Crystal record: Ba2LiCu (P4/mmm)

Ba2LiCu was modelled from Ba2AuCu (P4/mmm) by replacing Au by Li.

r2SCAN: meta-GGA DFT (our DFT code), gave the structure
PBEsol: plane-wave DFT (our DFT code), relaxed for itself

Computing times, on virtual CPUs of a shared AMD EPYC server
Method | k-points | One run
r2SCAN (our DFT code) | 9×9×5 | 25 s on 1 CPU
PBEsol (our DFT code) | 9×9×5 | 22 s on 1 CPU
r2SCAN+D3(BJ) (GPAW) | 9×9×5 | not given
MS1 (VASP) | 9×9×5 | not given
HSE06 (our DFT code) | 7×7×4 | 44 s on 2 CPUs
One run is the wall time to compute the 4-atom cell from scratch, at fixed geometry with those k-points, plus any analysis of its bands, orbitals and charges, which differs between methods.

The plasma energy is the unscreened one, from the bands' slopes on the Fermi surface, which was sampled on a fine grid of its own, and not on the k-mesh. It is not the plasmon's energy, which is shifted by transitions between bands. Among metals that have been measured, Drude fits to optical data mostly come within 10% of such values for simple and noble metals. They are up to about 40% lower for transition metals and their compounds, and lower still for strongly correlated ones. The mean over directions is a root mean square. The product ρλ of resistivity and mean free path follows from the Fermi surface alone, which was sampled on a fine grid of its own, and not on the k-mesh. It assumes one mean free path λ for all electrons, and gives neither ρ nor λ by itself. The smaller it is, the less resistivity a thin film's or wire's surfaces add. As a guide to real films it is rough: among metals that have been measured, fits to resistivity against thickness match it for some, and are larger for most, at times tenfold. The mean over directions is a harmonic one.

The crystal is tetragonal (P4/mmm). Its primitive cell in POSCAR format:
Ba2LiCu
1.0
4.022 0 0
0 4.022 0
0 0 8.9548
Cu Ba Li
1 2 1
Direct
0.5 0.5 0
0 0 0.2076
0 0 0.7924
0.5 0.5 0.5

Method | Formation energy (eV/atom) | Volume per atom (Å³) | Drude plasma energy (mean over directions), in eV | Resistivity times mean free path, ρλ (mean over directions), in 10⁻¹⁶ Ω m²
r2SCAN | 0.051 | 36.21 | 3.43 | 18.2
PBEsol | 0.059 | 33.65 | 3.52 | 17.0

It has no band gap in r2SCAN. It has none in HSE06 either.

At 0 K, PBEsol finds an imaginary vibration in a supercell of 72 atoms, which may only come from too few k-points, though PBEsol in the program VASP finds no imaginary vibration at the zone centre. In r2SCAN it is unstable against its elements.